Computed properties of Ir3Ag2Cu2 (I4mm)

Ir3Ag2Cu2 was built from Co3Ag2Cu2 (Fmm2; itself made from Cu by substitution) by replacing Co by Ir.

r2SCAN: meta-GGA DFT (VASP), gave the structure
PBEsol: plane-wave DFT (VASP), relaxed for itself
SevenNet-l3i5: machine-learned potential, relaxed for itself

Computing times, on virtual CPUs of a shared Intel Xeon server
Method | k-points | One run
r2SCAN (VASP) | 13×13×13 | 2.5 min on 16 CPUs
PBEsol (VASP) | 13×13×13 | 2.3 min on 4 CPUs
v2-sregTM (VASP) | 13×13×13 | 3.5 min on 8 CPUs
SevenNet-l3i5 | n/a | under 1 s on 1 CPU
One run is the wall time to compute the 7-atom cell from scratch, at fixed geometry with those k-points, plus any analysis of its bands, orbitals and charges, which differs between methods.

The density of states is a broadened average over interpolated bands, and can be 20% or more from the value at the Fermi level itself.

data_Ir3Ag2Cu2
_symmetry_space_group_name_H-M 'I4mm'
_symmetry_Int_Tables_number 107
_cell_length_a 2.727
_cell_length_b 2.727
_cell_length_c 27.116
_cell_angle_alpha 90
_cell_angle_beta 90
_cell_angle_gamma 90
loop_
_atom_site_label
_atom_site_fract_x
_atom_site_fract_y
_atom_site_fract_z
Ir1 0 0 0.1474
Ir2 0 0 0.8634
Ir3 0 0 0.4294
Cu1 0 0 0.9969
Cu2 0 0 0.7115
Ag1 0 0 0.5684
Ag2 0 0 0.2829

Formation energy (eV/atom): r2SCAN gives 0.200, PBEsol gives 0.202, SevenNet-l3i5 gives 0.181
Volume per atom (Å³): r2SCAN gives 14.40, PBEsol gives 14.09, SevenNet-l3i5 gives 14.99
Bulk modulus (GPa): SevenNet-l3i5 gives 176
Density of states at E_F (states/eV per atom): r2SCAN gives 0.66, PBEsol gives 0.72

It has no band gap in r2SCAN, and the states at the Fermi level are mainly Ir d.

At 0 K, SevenNet-l3i5 finds no imaginary vibration at the zone centre. In r2SCAN it is unstable against its elements.